Relaxed structures: NaCa2InBr6

In NaCa2InBr6, a fraction x of the Ca atoms was replaced by Cd. Every composition used one cell of 10 atoms with 2 of these sites, and the atoms and the lattice relaxed.

NaCa2InBr6 (R3), relaxed in PBEsol (our DFT code):
{"group": "R3", "cell": {"a": 7.564, "c": 19.573}, "sites": [["Br", "9b", 0.0133, 0.3732, 0.0595], ["Br", "9b", 0.0155, 0.6048, 0.5603], ["Ca", "3a", 0, 0, 0.3047], ["Ca", "3a", 0, 0, 0.7989], ["In", "3a", 0, 0, 0.5129], ["Na", "3a", 0, 0, 0.0007]]}

NaCa2InBr6 (R3), relaxed in optPBE-vdW (VASP):
{"group": "R3", "cell": {"a": 7.684, "c": 19.895}, "sites": [["Br", "9b", 0.0331, 0.342, 0.2754], ["Br", "9b", 0.0802, 0.7336, 0.7735], ["Ca", "3a", 0, 0, 0.202], ["Ca", "3a", 0, 0, 0.6939], ["In", "3a", 0, 0, 0.4809], ["Na", "3a", 0, 0, 0]]}

NaCa2InBr6 (R3), relaxed in r2SCAN+rVV10 (our DFT code):
{"group": "R3", "cell": {"a": 7.588, "c": 19.543}, "sites": [["Br", "9b", 0.0345, 0.3454, 0.2744], ["Br", "9b", 0.0799, 0.7326, 0.7738], ["Ca", "3a", 0, 0, 0.2025], ["Ca", "3a", 0, 0, 0.6943], ["In", "3a", 0, 0, 0.4816], ["Na", "3a", 0, 0, 0.0004]]}

NaCa2InBr6 (R3), relaxed in r2SCANh (our DFT code):
{"group": "R3", "cell": {"a": 7.641, "c": 19.783}, "sites": [["Br", "9b", 0.0118, 0.3713, 0.0588], ["Br", "9b", 0.0147, 0.6, 0.56], ["Ca", "3a", 0, 0, 0.3053], ["Ca", "3a", 0, 0, 0.7982], ["In", "3a", 0, 0, 0.517], ["Na", "3a", 0, 0, 0.9997]]}

NaCa2InBr6 (R3), relaxed in HSE06 (our DFT code):
{"group": "R3", "cell": {"a": 7.676, "c": 19.979}, "sites": [["Br", "9b", 0.0398, 0.3443, 0.2747], ["Br", "9b", 0.0811, 0.7322, 0.7727], ["Ca", "3a", 0, 0, 0.2011], ["Ca", "3a", 0, 0, 0.6949], ["In", "3a", 0, 0, 0.485], ["Na", "3a", 0, 0, 0.0002]]}

NaCaCdInBr6 (R3), relaxed in PBEsol (our DFT code):
{"group": "R3", "cell": {"a": 7.511, "c": 19.101}, "sites": [["Br", "9b", 0.0426, 0.3337, 0.2739], ["Br", "9b", 0.0839, 0.7313, 0.7747], ["Ca", "3a", 0, 0, 0.6957], ["Cd", "3a", 0, 0, 0.2017], ["In", "3a", 0, 0, 0.4831], ["Na", "3a", 0, 0, 0.997]]}

NaCaCdInBr6 (R3), relaxed in optPBE-vdW (VASP):
{"group": "R3", "cell": {"a": 7.65, "c": 19.442}, "sites": [["Br", "9b", 0.0001, 0.368, 0.9418], ["Br", "9b", 0.085, 0.7352, 0.7748], ["Ca", "3a", 0, 0, 0.6946], ["Cd", "3a", 0, 0, 0.204], ["In", "3a", 0, 0, 0.4761], ["Na", "3a", 0, 0, 0.999]]}

NaCaCdInBr6 (R3), relaxed in r2SCAN+rVV10 (our DFT code):
{"group": "R3", "cell": {"a": 7.536, "c": 19.059}, "sites": [["Br", "9b", 0.0171, 0.5978, 0.5577], ["Br", "9b", 0.0386, 0.3347, 0.3918], ["Ca", "3a", 0, 0, 0.3055], ["Cd", "3a", 0, 0, 0.7971], ["In", "3a", 0, 0, 0.5238], ["Na", "3a", 0, 0, 0.0018]]}

NaCaCdInBr6 (R3), relaxed in r2SCANh (our DFT code):
{"group": "R3", "cell": {"a": 7.583, "c": 19.281}, "sites": [["Br", "9b", 0.0015, 0.3755, 0.9414], ["Br", "9b", 0.0881, 0.7367, 0.7753], ["Ca", "3a", 0, 0, 0.6949], ["Cd", "3a", 0, 0, 0.2025], ["In", "3a", 0, 0, 0.4774], ["Na", "3a", 0, 0, 0.9985]]}

NaCaCdInBr6 (R3), relaxed in HSE06 (our DFT code):
{"group": "R3", "cell": {"a": 7.621, "c": 19.45}, "sites": [["Br", "9b", 0.0193, 0.5977, 0.5586], ["Br", "9b", 0.0435, 0.3344, 0.3923], ["Ca", "3a", 0, 0, 0.3046], ["Cd", "3a", 0, 0, 0.7974], ["In", "3a", 0, 0, 0.5205], ["Na", "3a", 0, 0, 0.0013]]}

NaCd2InBr6 (R3), relaxed in PBEsol (our DFT code):
{"group": "R3", "cell": {"a": 7.439, "c": 18.712}, "sites": [["Br", "9b", 0.0103, 0.3883, 0.0583], ["Br", "9b", 0.0126, 0.5914, 0.5592], ["Cd", "3a", 0, 0, 0.302], ["Cd", "3a", 0, 0, 0.7958], ["In", "3a", 0, 0, 0.5211], ["Na", "3a", 0, 0, 0.0052]]}

NaCd2InBr6 (R3), relaxed in r2SCAN+rVV10 (our DFT code):
{"group": "R3", "cell": {"a": 7.455, "c": 18.716}, "sites": [["Br", "9b", 0.0085, 0.3828, 0.0574], ["Br", "9b", 0.01, 0.5871, 0.5579], ["Cd", "3a", 0, 0, 0.304], ["Cd", "3a", 0, 0, 0.7953], ["In", "3a", 0, 0, 0.528], ["Na", "3a", 0, 0, 0.0034]]}

NaCd2InBr6 (R3), relaxed in r2SCANh (our DFT code):
{"group": "R3", "cell": {"a": 7.496, "c": 18.933}, "sites": [["Br", "9b", 0.0079, 0.3861, 0.0574], ["Br", "9b", 0.0105, 0.5852, 0.5585], ["Cd", "3a", 0, 0, 0.3036], ["Cd", "3a", 0, 0, 0.7958], ["In", "3a", 0, 0, 0.5262], ["Na", "3a", 0, 0, 0.0032]]}

NaCd2InBr6 (R3), relaxed in HSE06 (our DFT code):
{"group": "R3", "cell": {"a": 7.534, "c": 19.087}, "sites": [["Br", "9b", 0.0083, 0.3874, 0.0578], ["Br", "9b", 0.0123, 0.5867, 0.5595], ["Cd", "3a", 0, 0, 0.3022], ["Cd", "3a", 0, 0, 0.795], ["In", "3a", 0, 0, 0.5238], ["Na", "3a", 0, 0, 0.0034]]}
